Relaxed structures: Rb2PdP2

Films of Rb2PdP2 with (100) faces were cut to different thicknesses. Each has the bulk's composition, and bare surfaces. Indices refer to the conventional cell of the ordered crystal (Cmcm). The in-plane lattice was held at the bulk's, and all atoms relaxed.

Rb2PdP2 (Cmcm), relaxed in r2SCAN:
{"group": "Cmcm", "cell": {"a": 6.601, "b": 14.524, "c": 6.041}, "sites": [["P", "8g", 0.1641, 0.1058, 0.25], ["Pd", "4a", 0, 0, 0], ["Rb", "4c", 0, 0.2117, 0.75], ["Rb", "4c", 0, 0.4197, 0.25]]}

The (100) surface of Rb2PdP2 (Cmcm), 6.5 Å film, relaxed in r2SCAN:
20
Lattice="6.0373 0 0 0 14.5454 0 0 0 18.4228" pbc="T T F"
Rb 1.509 5.28 5.986
Rb 4.528 9.266 5.986
P 4.528 5.745 7.132
P 1.509 8.801 7.132
Rb 4.528 2.377 8.113
Rb 1.509 12.169 8.113
Pd 0 7.273 8.231
Pd 3.019 7.273 8.231
P 1.509 1.485 9.116
P 4.528 13.061 9.116
P 4.528 5.788 9.307
P 1.509 8.757 9.307
Pd 0 0 10.192
Pd 3.019 0 10.192
Rb 1.509 4.896 10.31
Rb 4.528 9.65 10.31
P 1.509 1.528 11.291
P 4.528 13.018 11.291
Rb 4.528 1.993 12.437
Rb 1.509 12.552 12.437

The (100) surface of Rb2PdP2 (Cmcm), 6.5 Å film, relaxed in PBEsol:
20
Lattice="5.9623 0 0 0 14.4536 0 0 0 18.4228" pbc="T T F"
Rb 1.491 5.288 5.988
Rb 4.472 9.166 5.988
P 4.472 5.695 7.144
P 1.491 8.759 7.144
Rb 4.472 2.381 8.136
Rb 1.491 12.072 8.136
Pd 0 7.227 8.24
Pd 2.981 7.227 8.24
P 1.491 1.475 9.097
P 4.472 12.978 9.097
P 4.472 5.751 9.326
P 1.491 8.702 9.326
Pd 0 0 10.182
Pd 2.981 0 10.182
Rb 1.491 4.846 10.287
Rb 4.472 9.608 10.287
P 1.491 1.532 11.278
P 4.472 12.921 11.278
Rb 4.472 1.939 12.435
Rb 1.491 12.515 12.435

The (100) surface of Rb2PdP2 (Cmcm), 9.7 Å film, relaxed in r2SCAN:
30
Lattice="6.0373 0 0 0 14.5454 0 0 0 21.672" pbc="T T F"
Rb 1.509 4.696 6.361
Rb 4.528 9.85 6.361
P 4.528 5.88 6.466
P 1.509 8.666 6.466
Pd 0 7.273 7.716
Pd 3.019 7.273 7.716
Rb 4.528 1.712 7.889
Rb 1.509 12.834 7.889
P 4.528 5.627 8.62
P 1.509 8.918 8.62
P 1.509 1.526 9.742
P 4.528 13.02 9.742
Pd 0 0 10.836
Pd 3.019 0 10.836
Rb 4.528 3.265 10.836
Rb 1.509 5.993 10.836
Rb 4.528 8.552 10.836
Rb 1.509 11.28 10.836
P 1.509 1.526 11.93
P 4.528 13.02 11.93
P 4.528 5.627 13.052
P 1.509 8.918 13.052
Rb 4.528 1.712 13.783
Rb 1.509 12.834 13.783
Pd 0 7.273 13.956
Pd 3.019 7.273 13.956
P 4.528 5.88 15.206
P 1.509 8.666 15.206
Rb 1.509 4.696 15.311
Rb 4.528 9.85 15.311

The (100) surface of Rb2PdP2 (Cmcm), 9.7 Å film, relaxed in PBEsol:
30
Lattice="5.9623 0 0 0 14.4536 0 0 0 21.672" pbc="T T F"
Rb 1.49 4.673 6.414
Rb 4.472 9.781 6.414
P 4.472 5.847 6.497
P 1.49 8.607 6.497
Pd 0 7.227 7.766
Pd 2.981 7.227 7.766
Rb 4.472 1.655 7.926
Rb 1.491 12.798 7.926
P 4.472 5.585 8.662
P 1.49 8.868 8.662
P 1.491 1.521 9.739
P 4.472 12.933 9.739
Pd 0 0 10.836
Pd 2.981 0 10.836
Rb 4.472 3.248 10.836
Rb 1.491 5.966 10.836
Rb 4.472 8.487 10.836
Rb 1.491 11.205 10.836
P 1.491 1.521 11.933
P 4.472 12.933 11.933
P 4.472 5.585 13.01
P 1.491 8.868 13.01
Rb 4.472 1.655 13.747
Rb 1.491 12.798 13.747
Pd 0 7.227 13.906
Pd 2.981 7.227 13.906
P 4.472 5.847 15.175
P 1.491 8.607 15.175
Rb 1.491 4.673 15.258
Rb 4.472 9.781 15.258

The (100) surface of Rb2PdP2 (Cmcm), 13.0 Å film, relaxed in r2SCAN:
40
Lattice="6.0373 0 0 0 14.5454 0 0 0 24.9212" pbc="T T F"
P 4.529 5.849 6.716
P 1.511 8.697 6.716
Rb 1.511 4.594 6.813
Rb 4.529 9.951 6.813
Rb 4.529 1.964 7.799
Rb 1.51 12.581 7.799
Pd 0.001 7.273 7.896
Pd 3.02 7.273 7.896
P 4.529 5.624 8.878
P 1.511 8.921 8.878
P 1.51 1.535 9.34
P 4.529 13.01 9.34
Pd 0.001 0 10.449
Pd 3.019 0 10.449
Rb 1.511 6.101 10.847
Rb 4.529 8.445 10.847
Rb 4.529 3.13 11.067
Rb 1.51 11.415 11.067
P 1.51 1.519 11.518
P 4.529 13.026 11.518
P 4.527 5.753 13.403
P 1.509 8.792 13.403
Rb 1.509 4.142 13.854
Rb 4.527 10.403 13.854
Rb 4.527 1.172 14.074
Rb 1.508 13.373 14.074
Pd 3.018 7.273 14.472
Pd 6.036 7.273 14.472
P 4.527 5.737 15.582
P 1.508 8.808 15.582
P 1.508 1.648 16.043
P 4.527 12.897 16.043
Pd 3.017 0 17.025
Pd 6.036 0 17.025
Rb 1.508 5.309 17.122
Rb 4.527 9.237 17.122
Rb 4.527 2.678 18.108
Rb 1.508 11.867 18.108
P 1.508 1.424 18.205
P 4.527 13.121 18.205

The (100) surface of Rb2PdP2 (Cmcm), 13.0 Å film, relaxed in PBEsol:
40
Lattice="5.9623 0 0 0 14.4536 0 0 0 24.9212" pbc="T T F"
P 4.473 5.813 6.765
P 1.492 8.641 6.765
Rb 1.492 4.572 6.869
Rb 4.473 9.882 6.869
Rb 4.473 1.909 7.855
Rb 1.492 12.544 7.855
Pd 0.001 7.227 7.956
Pd 2.983 7.227 7.956
P 4.473 5.584 8.934
P 1.492 8.87 8.934
P 1.492 1.534 9.37
P 4.473 12.92 9.37
Pd 0.001 0 10.48
Pd 2.982 0 10.48
Rb 1.492 6.069 10.863
Rb 4.473 8.384 10.863
Rb 4.473 3.118 11.085
Rb 1.491 11.336 11.085
P 1.492 1.511 11.554
P 4.473 12.943 11.554
P 4.471 5.716 13.367
P 1.49 8.737 13.367
Rb 1.49 4.109 13.836
Rb 4.471 10.345 13.836
Rb 4.47 1.158 14.059
Rb 1.489 13.296 14.059
Pd 2.98 7.227 14.441
Pd 5.961 7.227 14.441
P 4.471 5.693 15.551
P 1.49 8.761 15.551
P 1.489 1.643 15.987
P 4.47 12.811 15.987
Pd 2.98 0 16.965
Pd 5.961 0 16.965
Rb 1.489 5.318 17.066
Rb 4.471 9.136 17.066
Rb 4.47 2.655 18.052
Rb 1.489 11.799 18.052
P 1.489 1.414 18.157
P 4.47 13.04 18.157
